Monoclinic CdZnAl2In2O8 from first principles

This crystal was modelled from CdZnIn4O8 (R3m) by replacing 50% of the In by Al in an ordered pattern.

How was it computed?
The DFT code relaxed the cell in HSE06, with the DFT code's soft PAW datasets, plane waves to 420 eV, Gaussian smearing of 0.02 eV, and energies, forces and stresses corrected to twice the k-points along each axis by r2SCAN's change. A copy was also relaxed with r2SCAN.

Computing times, on virtual CPUs of a shared AMD EPYC server
Method | k-points | One run
HSE06 | 4×4×4 | 2 min on 2 CPUs
r2SCAN | 5×5×5 | 1.7 min on 1 CPU
r2SCAN+rVV10 | 5×5×5 | 2 min on 2 CPUs
Hartree-Fock | 3×3×3 | 2.4 min on 1 CPU
One run is the wall time to compute the 14-atom cell from scratch, at fixed geometry with those k-points, plus any analysis of its bands, orbitals and charges, which differs between methods. Semilocal runs correct the energies, forces and stresses of HSE06 and Hartree-Fock for a coarse k-mesh, and a single run's time leaves them out.

A review of the runs doubts the volume per atom and band gap from Hartree-Fock, as this method may have relaxed the cell to another structure than the given one.

Where are the atoms?
data_CdZnAl2In2O8
_symmetry_space_group_name_H-M 'Cm'
_symmetry_Int_Tables_number 8
_cell_length_a 10.451
_cell_length_b 6.234
_cell_length_c 6.101
_cell_angle_alpha 90
_cell_angle_beta 124.79
_cell_angle_gamma 90
loop_
_atom_site_label
_atom_site_fract_x
_atom_site_fract_y
_atom_site_fract_z
O1 0.8426 0 0.1139
O2 0.3809 0 0.6501
O3 0.3698 0 0.1309
O4 0.1259 0.2515 0.6535
O5 0.8498 0 0.5847
O6 0.1259 0.2909 0.1152
Zn1 0.6192 0 0.3709
Cd1 0.001 0 0.0021
Al1 0.2466 0 0.7664
Al2 0.6261 0 0.8993
In1 0.3716 0.2517 0.3808

What does the calculation predict?
Property | HSE06 | r2SCAN
Band gap (eV) | 3.00 | 1.89
Formation energy (eV/atom) | −1.938 | −2.111
Volume per atom (Å³) | 11.66 | 11.67
Harmonic-mean electron mass (m_e) | n/a | 0.269

In HSE06 the gap is direct. Hartree-Fock typically makes a semiconductor's gap 5.9 eV too wide. Hartree-Fock in a DFT program disagrees on the band gap, giving 11.77 eV.

What is known of its stability?
At 0 K, HSE06 finds no imaginary vibration at the zone centre, though the machine-learned potential SevenNet-l3i5 finds a vibration that is very soft or unstable. Its HSE06 energy of mixing from CdZnIn4O8 and CdZnAl4O8 in the R3m structure is +78 meV/atom.